Relaxed structures: In2MnZnF6

In In2MnZnF6, every Zn atom was replaced by Mg, Cu, Cd or Hg. Each began in the structure of In2MnZnF6, and the atoms and the lattice relaxed within its symmetry.

In2MnMgF6 (Fm-3m), spin-polarized, relaxed in PBEsol (our DFT code):
{"group": "Fm-3m", "cell": {"a": 8.274}, "sites": [["F", "24e", 0, 0, 0.2435], ["In", "8c", 0.25, 0.25, 0.25], ["Mg", "4a", 0, 0, 0], ["Mn", "4b", 0, 0, 0.5]]}

In2MnMgF6 (Fm-3m), spin-polarized, relaxed in HSE06 (our DFT code):
{"group": "Fm-3m", "cell": {"a": 8.362}, "sites": [["F", "24e", 0, 0, 0.2425], ["In", "8c", 0.25, 0.25, 0.25], ["Mg", "4a", 0, 0, 0], ["Mn", "4b", 0, 0, 0.5]]}

In2MnCuF6 (Fm-3m), spin-polarized, unstable to distortion according to a learned potential, relaxed in PBEsol (our DFT code):
{"group": "Fm-3m", "cell": {"a": 8.249}, "sites": [["Cu", "4a", 0, 0, 0], ["F", "24e", 0, 0, 0.2562], ["In", "8c", 0.25, 0.25, 0.25], ["Mn", "4b", 0, 0, 0.5]]}

In2MnCdF6 (Fm-3m), spin-polarized, not the ground state, unstable to distortion according to a learned potential, relaxed in PBEsol (our DFT code):
{"group": "Fm-3m", "cell": {"a": 8.593}, "sites": [["Cd", "4a", 0, 0, 0], ["F", "24e", 0, 0, 0.2585], ["In", "8c", 0.25, 0.25, 0.25], ["Mn", "4b", 0, 0, 0.5]]}

In2MnCdF6 (Fm-3m), spin-polarized, not the ground state, unstable to distortion according to a learned potential, relaxed in HSE06 (our DFT code):
{"group": "Fm-3m", "cell": {"a": 8.707}, "sites": [["Cd", "4a", 0, 0, 0], ["F", "24e", 0, 0, 0.2567], ["In", "8c", 0.25, 0.25, 0.25], ["Mn", "4b", 0, 0, 0.5]]}

In2MnHgF6 (Fm-3m), spin-polarized, unstable to distortion according to a learned potential, relaxed in PBEsol (our DFT code):
{"group": "Fm-3m", "cell": {"a": 9.022}, "sites": [["F", "24e", 0, 0, 0.2982], ["Hg", "4a", 0, 0, 0], ["In", "8c", 0.25, 0.25, 0.25], ["Mn", "4b", 0, 0, 0.5]]}

In2MnHgF6 (Fm-3m), spin-polarized, unstable to distortion according to a learned potential, relaxed in HSE06 (our DFT code):
{"group": "Fm-3m", "cell": {"a": 9.323}, "sites": [["F", "24e", 0, 0, 0.3061], ["Hg", "4a", 0, 0, 0], ["In", "8c", 0.25, 0.25, 0.25], ["Mn", "4b", 0, 0, 0.5]]}

In2MnHgF6 (Fm-3m), spin-polarized, unstable to distortion according to a learned potential, relaxed in PBEsol+U (SIESTA) (doubtful):
{"group": "Fm-3m", "cell": {"a": 8.73}, "sites": [["F", "24e", 0, 0, 0.2622], ["Hg", "4a", 0, 0, 0], ["In", "8c", 0.25, 0.25, 0.25], ["Mn", "4b", 0, 0, 0.5]]}

In2MnCdF6 (Fm-3m), held on the lattice of In2MnZnF6, spin-polarized, relaxed in r2SCAN (our DFT code):
{"group": "Fm-3m", "cell": {"a": 8.346}, "sites": [["Cd", "4a", 0, 0, 0], ["F", "24e", 0, 0, 0.2577], ["In", "8c", 0.25, 0.25, 0.25], ["Mn", "4b", 0, 0, 0.5]]}

In2MnCdF6 (Fm-3m), held on the lattice of In2MnZnF6, spin-polarized, relaxed in PBEsol (our DFT code):
{"group": "Fm-3m", "cell": {"a": 8.316}, "sites": [["Cd", "4a", 0, 0, 0], ["F", "24e", 0, 0, 0.2586], ["In", "8c", 0.25, 0.25, 0.25], ["Mn", "4b", 0, 0, 0.5]]}

In2MnCdF6 (Fm-3m), held on the lattice of In2MnZnF6, spin-polarized, relaxed in HSE06 (our DFT code):
{"group": "Fm-3m", "cell": {"a": 8.419}, "sites": [["Cd", "4a", 0, 0, 0], ["F", "24e", 0, 0, 0.2569], ["In", "8c", 0.25, 0.25, 0.25], ["Mn", "4b", 0, 0, 0.5]]}
